Crystal record: BaV2SnO6 (P4/mmm)

This crystal was derived from BaTi2ZrO6 (P4/mmm; itself made from LaAlO3 by substitution) by replacing Zr by Sn, then replacing Ti by V.

Structure relaxed by r2SCAN in the program VASP. Also run on that structure: LDA+SOC (VASP). Relaxed separately: PBEsol (VASP).

Computing times, on virtual CPUs of a shared Intel Xeon server
Method | k-points | One run
r2SCAN (VASP) | 9×9×4 | not given
PBEsol (VASP) | 9×9×4 | not given
LDA+SOC (VASP) | 9×9×4 | not given
r2SCAN+rVV10 (VASP) | 9×9×4 | not given
TASK (VASP) | 9×9×4 | not given
PBEsol+DMFT (w2dynamics) | 10×10×6 | 9.6 min on 8 CPUs
One run is the wall time to compute the 10-atom cell from scratch, at fixed geometry with those k-points, plus any analysis of its bands, orbitals and charges, which differs between methods. DMFT's k-points and times are for primitive cells, which can have fewer atoms, and one run covers its bands and all the iterations of its loop.

A machine-learned potential finds that this structure, once disturbed, distorts and gains at least 85 meV per atom. r2SCAN tends to overstate a metal's moments. r2SCAN often misses the gap of magnetic compounds like this one. Optical values are for the mean permittivity over polarisations, from direct transitions, broadened by 0.1 eV or more, and lack excitons, local fields and phonons. They have a k-mesh of their own (14×14×6), which can leave them a few per cent off. Free electrons have Gaussian fillings of 0.2 eV here, and an assumed damping of 0.1 eV. In tests on transparent crystals, the index at 589 nm was typically 11% too high in PBEsol and 6% too high in r2SCAN. In tests on known metals, the reflectance of orange or red light was typically 5 points off, but up to 30 in coloured ones such as copper and gold. Where d or f shells are partly filled, semilocal DFT can put their empty levels several eV too low, or make an insulator a metal, and the spectrum is then far off. In tests on known crystals, the index and extinction at 193 nm were typically 0.1 off, and at times 0.6. Bulk BaV2SnO6 was computed with parallel spins. At its relaxed geometry under PBEsol, one antiparallel start ends within 15 meV per magnetic atom, so the true order is left open. That test may not hold for r2SCAN, which finds much larger moments.

Tetragonal, P4/mmm (No. 123), with a = 3.898 Å, c = 7.788 Å
O 4i (0, 1/2, 0.242), 1a (0, 0, 0), 1b (0, 0, 1/2)
V 2g (0, 0, 0.245)
Sn 1c (1/2, 1/2, 0)
Ba 1d (1/2, 1/2, 1/2)

Property | Method and value
Formation energy (eV/atom) | r2SCAN gives −2.487
Spin moment per atom (μB) | r2SCAN gives 0.20, PBEsol gives 0.05, LDA+SOC gives 0.04
Volume per atom (Å³) | r2SCAN gives 11.83
Reflectance at 589 nm (%) | r2SCAN gives 18.6
Refractive index at 589 nm | r2SCAN gives 2.45
Extinction coefficient at 193 nm | r2SCAN gives 1.66

It has no band gap in r2SCAN, and the states at the Fermi level are mainly V d. The hybrid HSE06 in the program VASP has no result, as it failed a test of convergence. Dynamical mean-field theory (PBEsol+DMFT in w2dynamics; U = 5.8 eV and J = 0.64 eV on V d; a static U of 8 eV on O p) describes the paramagnet at 600 K. Such results depend on U and J, and some true Mott insulators stay metals. The paramagnet is a Fermi liquid. It has a mass enhancement of 1.7 and no large unscreened d moment.

At 0 K, the machine-learned potential SevenNet-0 finds it unstable, with imaginary vibration at the zone centre (down to 126i cm⁻¹).